Relaxed structures: FePd3

In FePd3, one Fe atom in 8 was replaced by Ni or Mo. All runs used one cell of 32 atoms, in which the atoms and the lattice relaxed.

Ni substituting for Fe in FePd3 (I4/mmm), 1 in 8, spin-polarized, relaxed in r2SCAN:
{"group": "I4/mmm", "cell": {"a": 7.747, "c": 15.291}, "sites": [["Fe", "2b", 0, 0, 0.5], ["Fe", "4c", 0, 0.5, 0], ["Fe", "8f", 0.25, 0.25, 0.25], ["Ni", "2a", 0, 0, 0], ["Pd", "4d", 0, 0.5, 0.25], ["Pd", "4e", 0, 0, 0.2496], ["Pd", "8h", 0.2488, 0.2488, 0.5], ["Pd", "16n", 0, 0.2495, 0.1245], ["Pd", "16n", 0, 0.2501, 0.3744]]}

Ni substituting for Fe in FePd3 (I4/mmm), 1 in 8, spin-polarized, relaxed in PBEsol:
{"group": "I4/mmm", "cell": {"a": 7.658, "c": 15.229}, "sites": [["Fe", "2b", 0, 0, 0.5], ["Fe", "4c", 0, 0.5, 0], ["Fe", "8f", 0.25, 0.25, 0.25], ["Ni", "2a", 0, 0, 0], ["Pd", "4d", 0, 0.5, 0.25], ["Pd", "4e", 0, 0, 0.2499], ["Pd", "8h", 0.2492, 0.2492, 0.5], ["Pd", "16n", 0, 0.2494, 0.1248], ["Pd", "16n", 0, 0.2502, 0.3747]]}

Mo substituting for Fe in FePd3 (I4/mmm), 1 in 8, spin-polarized, relaxed in r2SCAN:
{"group": "I4/mmm", "cell": {"a": 7.784, "c": 15.275}, "sites": [["Fe", "2b", 0, 0, 0.5], ["Fe", "4c", 0, 0.5, 0], ["Fe", "8f", 0.25, 0.25, 0.25], ["Mo", "2a", 0, 0, 0], ["Pd", "4d", 0, 0.5, 0.25], ["Pd", "4e", 0, 0, 0.2515], ["Pd", "8h", 0.2467, 0.2467, 0], ["Pd", "16n", 0, 0.2499, 0.1257], ["Pd", "16n", 0, 0.25, 0.3763]]}

Mo substituting for Fe in FePd3 (I4/mmm), 1 in 8, spin-polarized, relaxed in PBEsol:
{"group": "I4/mmm", "cell": {"a": 7.693, "c": 15.208}, "sites": [["Fe", "2b", 0, 0, 0.5], ["Fe", "4c", 0, 0.5, 0], ["Fe", "8f", 0.25, 0.25, 0.25], ["Mo", "2a", 0, 0, 0], ["Pd", "4d", 0, 0.5, 0.25], ["Pd", "4e", 0, 0, 0.2506], ["Pd", "8h", 0.2484, 0.2484, 0], ["Pd", "16n", 0, 0.2496, 0.3755], ["Pd", "16n", 0, 0.2502, 0.1253]]}
